Relaxed structures: BaMgPH

Biaxial strain was applied to BaMgPH in the (0001) plane. Positive strain is tensile. Indices refer to the conventional cell of the ordered crystal (P63mc). The atoms and the rest of the lattice relaxed, so that the only stress is the imposed one.

BaMgPH (P63mc), relaxed in PBEsol+D3(BJ)+SOC (our DFT code):
{"group": "P6_3mc", "cell": {"a": 4.334, "c": 10.587}, "sites": [["Ba", "2b", "1/3", "2/3", 0.0036], ["H", "2a", 0, 0, 0.4322], ["Mg", "2a", 0, 0, 0.2535], ["P", "2b", "1/3", "2/3", 0.6936]]}

BaMgPH (P63mc), relaxed in r2SCAN+D3(BJ) (VASP):
{"group": "P6_3mc", "cell": {"a": 4.379, "c": 10.922}, "sites": [["Ba", "2b", "1/3", "2/3", 0.005], ["H", "2a", 0, 0, 0.4273], ["Mg", "2a", 0, 0, 0.2545], ["P", "2b", "1/3", "2/3", 0.6961]]}

BaMgPH (P63mc), relaxed in HSE06 (our DFT code):
{"group": "P6_3mc", "cell": {"a": 4.404, "c": 10.941}, "sites": [["Ba", "2b", "1/3", "2/3", 0.0055], ["H", "2a", 0, 0, 0.4278], ["Mg", "2a", 0, 0, 0.254], ["P", "2b", "1/3", "2/3", 0.6957]]}

BaMgPH (P63mc), relaxed in WC (SIESTA):
{"group": "P6_3mc", "cell": {"a": 4.407, "c": 10.775}, "sites": [["Ba", "2b", "1/3", "2/3", 0.0038], ["H", "2a", 0, 0, 0.4318], ["Mg", "2a", 0, 0, 0.254], ["P", "2b", "1/3", "2/3", 0.6933]]}

BaMgPH (P63mc), -1% biaxial strain in the (0001) plane, relaxed in r2SCAN (our DFT code):
{"group": "P6_3mc", "cell": {"a": 4.364, "c": 11.074}, "sites": [["Ba", "2b", "1/3", "2/3", 0.0058], ["H", "2a", 0, 0, 0.4262], ["Mg", "2a", 0, 0, 0.2549], ["P", "2b", "1/3", "2/3", 0.696]]}

BaMgPH (P63mc), -1% biaxial strain in the (0001) plane, relaxed in PBEsol (VASP):
{"group": "P6_3mc", "cell": {"a": 4.34, "c": 10.829}, "sites": [["Ba", "2b", "1/3", "2/3", 0.0048], ["H", "2a", 0, 0, 0.4299], ["Mg", "2a", 0, 0, 0.2541], ["P", "2b", "1/3", "2/3", 0.6942]]}

BaMgPH (P63mc), -1% biaxial strain in the (0001) plane, relaxed in PBEsol+D3(BJ)+SOC (our DFT code):
{"group": "P6_3mc", "cell": {"a": 4.291, "c": 10.666}, "sites": [["Ba", "2b", "1/3", "2/3", 0.0037], ["H", "2a", 0, 0, 0.4312], ["Mg", "2a", 0, 0, 0.2542], ["P", "2b", "1/3", "2/3", 0.6938]]}

BaMgPH (P63mc), -1% biaxial strain in the (0001) plane, relaxed in r2SCAN+D3(BJ) (VASP):
{"group": "P6_3mc", "cell": {"a": 4.335, "c": 10.995}, "sites": [["Ba", "2b", "1/3", "2/3", 0.0052], ["H", "2a", 0, 0, 0.4266], ["Mg", "2a", 0, 0, 0.2549], ["P", "2b", "1/3", "2/3", 0.6962]]}

BaMgPH (P63mc), -1% biaxial strain in the (0001) plane, relaxed in HSE06 (our DFT code):
{"group": "P6_3mc", "cell": {"a": 4.36, "c": 11.016}, "sites": [["Ba", "2b", "1/3", "2/3", 0.0057], ["H", "2a", 0, 0, 0.4271], ["Mg", "2a", 0, 0, 0.2545], ["P", "2b", "1/3", "2/3", 0.6957]]}

BaMgPH (P63mc), -2% biaxial strain in the (0001) plane, relaxed in r2SCAN (our DFT code):
{"group": "P6_3mc", "cell": {"a": 4.32, "c": 11.152}, "sites": [["Ba", "2b", "1/3", "2/3", 0.0062], ["H", "2a", 0, 0, 0.4254], ["Mg", "2a", 0, 0, 0.2554], ["P", "2b", "1/3", "2/3", 0.6959]]}

BaMgPH (P63mc), -2% biaxial strain in the (0001) plane, relaxed in PBEsol (VASP):
{"group": "P6_3mc", "cell": {"a": 4.296, "c": 10.913}, "sites": [["Ba", "2b", "1/3", "2/3", 0.0051], ["H", "2a", 0, 0, 0.429], ["Mg", "2a", 0, 0, 0.2547], ["P", "2b", "1/3", "2/3", 0.6942]]}

BaMgPH (P63mc), -2% biaxial strain in the (0001) plane, relaxed in PBEsol+D3(BJ)+SOC (our DFT code):
{"group": "P6_3mc", "cell": {"a": 4.247, "c": 10.747}, "sites": [["Ba", "2b", "1/3", "2/3", 0.0039], ["H", "2a", 0, 0, 0.4303], ["Mg", "2a", 0, 0, 0.2549], ["P", "2b", "1/3", "2/3", 0.6939]]}

BaMgPH (P63mc), -2% biaxial strain in the (0001) plane, relaxed in r2SCAN+D3(BJ) (VASP):
{"group": "P6_3mc", "cell": {"a": 4.291, "c": 11.071}, "sites": [["Ba", "2b", "1/3", "2/3", 0.0055], ["H", "2a", 0, 0, 0.4258], ["Mg", "2a", 0, 0, 0.2555], ["P", "2b", "1/3", "2/3", 0.6961]]}

BaMgPH (P63mc), -2% biaxial strain in the (0001) plane, relaxed in HSE06 (our DFT code):
{"group": "P6_3mc", "cell": {"a": 4.316, "c": 11.094}, "sites": [["Ba", "2b", "1/3", "2/3", 0.006], ["H", "2a", 0, 0, 0.4263], ["Mg", "2a", 0, 0, 0.255], ["P", "2b", "1/3", "2/3", 0.6956]]}

BaMgPH (P63mc), -3% biaxial strain in the (0001) plane, relaxed in r2SCAN (our DFT code):
{"group": "P6_3mc", "cell": {"a": 4.276, "c": 11.234}, "sites": [["Ba", "2b", "1/3", "2/3", 0.0066], ["H", "2a", 0, 0, 0.4246], ["Mg", "2a", 0, 0, 0.256], ["P", "2b", "1/3", "2/3", 0.6957]]}

BaMgPH (P63mc), -3% biaxial strain in the (0001) plane, relaxed in PBEsol (VASP):
{"group": "P6_3mc", "cell": {"a": 4.252, "c": 11.002}, "sites": [["Ba", "2b", "1/3", "2/3", 0.0055], ["H", "2a", 0, 0, 0.428], ["Mg", "2a", 0, 0, 0.2555], ["P", "2b", "1/3", "2/3", 0.6939]]}

BaMgPH (P63mc), -3% biaxial strain in the (0001) plane, relaxed in PBEsol+D3(BJ)+SOC (our DFT code):
{"group": "P6_3mc", "cell": {"a": 4.204, "c": 10.833}, "sites": [["Ba", "2b", "1/3", "2/3", 0.0042], ["H", "2a", 0, 0, 0.4293], ["Mg", "2a", 0, 0, 0.2557], ["P", "2b", "1/3", "2/3", 0.6938]]}

BaMgPH (P63mc), -3% biaxial strain in the (0001) plane, relaxed in r2SCAN+D3(BJ) (VASP):
{"group": "P6_3mc", "cell": {"a": 4.248, "c": 11.151}, "sites": [["Ba", "2b", "1/3", "2/3", 0.0059], ["H", "2a", 0, 0, 0.425], ["Mg", "2a", 0, 0, 0.2561], ["P", "2b", "1/3", "2/3", 0.696]]}

BaMgPH (P63mc), -3% biaxial strain in the (0001) plane, relaxed in HSE06 (our DFT code):
{"group": "P6_3mc", "cell": {"a": 4.272, "c": 11.178}, "sites": [["Ba", "2b", "1/3", "2/3", 0.0065], ["H", "2a", 0, 0, 0.4255], ["Mg", "2a", 0, 0, 0.2556], ["P", "2b", "1/3", "2/3", 0.6953]]}

BaMgPH (P63mc), -3% biaxial strain in the (0001) plane, relaxed in WC (SIESTA):
{"group": "P6_3mc", "cell": {"a": 4.275, "c": 11.013}, "sites": [["Ba", "2b", "1/3", "2/3", 0.0047], ["H", "2a", 0, 0, 0.4291], ["Mg", "2a", 0, 0, 0.2559], ["P", "2b", "1/3", "2/3", 0.6932]]}

BaMgPH (P63mc), -3% biaxial strain in the (0001) plane, other dimensions held, relaxed in r2SCAN (our DFT code):
{"group": "P6_3mc", "cell": {"a": 4.276, "c": 11.001}, "sites": [["Ba", "2b", "1/3", "2/3", 0.005], ["H", "2a", 0, 0, 0.4264], ["Mg", "2a", 0, 0, 0.2555], ["P", "2b", "1/3", "2/3", 0.696]]}

BaMgPH (P63mc), -3% biaxial strain in the (0001) plane, other dimensions held, relaxed in PBEsol (VASP):
{"group": "P6_3mc", "cell": {"a": 4.252, "c": 10.75}, "sites": [["Ba", "2b", "1/3", "2/3", 0.0039], ["H", "2a", 0, 0, 0.4303], ["Mg", "2a", 0, 0, 0.2548], ["P", "2b", "1/3", "2/3", 0.6939]]}

BaMgPH (P63mc), -3% biaxial strain in the (0001) plane, other dimensions held, relaxed in PBEsol+D3(BJ)+SOC (our DFT code):
{"group": "P6_3mc", "cell": {"a": 4.204, "c": 10.587}, "sites": [["Ba", "2b", "1/3", "2/3", 0.0028], ["H", "2a", 0, 0, 0.4316], ["Mg", "2a", 0, 0, 0.255], ["P", "2b", "1/3", "2/3", 0.6935]]}

BaMgPH (P63mc), -3% biaxial strain in the (0001) plane, other dimensions held, relaxed in r2SCAN+D3(BJ) (VASP):
{"group": "P6_3mc", "cell": {"a": 4.248, "c": 10.922}, "sites": [["Ba", "2b", "1/3", "2/3", 0.0044], ["H", "2a", 0, 0, 0.4268], ["Mg", "2a", 0, 0, 0.2556], ["P", "2b", "1/3", "2/3", 0.696]]}

BaMgPH (P63mc), -3% biaxial strain in the (0001) plane, other dimensions held, relaxed in HSE06 (our DFT code):
{"group": "P6_3mc", "cell": {"a": 4.272, "c": 10.941}, "sites": [["Ba", "2b", "1/3", "2/3", 0.0049], ["H", "2a", 0, 0, 0.4274], ["Mg", "2a", 0, 0, 0.2551], ["P", "2b", "1/3", "2/3", 0.6955]]}
